Relaxed structures: CoBi2SnO6

One point defect at a time was put into CoBi2SnO6: O vacancy (site 2 of 2); Bi vacancy (site 2 of 2). The perfect cell has 30 atoms. Its lattice was held, and the atoms relaxed.

A neutral Bi vacancy (site 2 of 2) in CoBi2SnO6 (R3), 30-atom cell, spin-polarized, relaxed in PBEsol (VASP):
29
Lattice="-2.848 4.9329 0 2.848 4.9329 0 0 0 -13.9493" pbc="T T T"
Bi 0 0 -13.904
Sn 0 6.577 -13.317
O 1.287 5.324 -12.239
O -1.729 6.089 -12.239
O 0.442 8.319 -12.239
Bi 0 3.289 -11.565
Co 0 0 -10.701
O -0.369 1.747 -9.877
O 1.52 3.739 -9.877
O -1.15 4.379 -9.877
Bi 0 6.577 -9.121
Sn 0 3.289 -8.325
O 0.381 5.122 -7.472
O -1.451 6.975 -7.472
O 1.07 7.635 -7.472
Co 0 6.577 -6.227
O -1.006 5.483 -5.003
O 1.451 6.253 -5.003
O -0.444 7.996 -5.003
Bi 0 3.289 -4.71
Sn 0 0 -4.101
Bi 0 6.577 -3.068
O 0.424 1.764 -3.025
O -1.533 3.684 -3.025
O 1.109 4.419 -3.025
Co 0 3.289 -1.454
O -1.172 2.033 -0.608
O 1.673 2.901 -0.608
O -0.501 4.931 -0.608
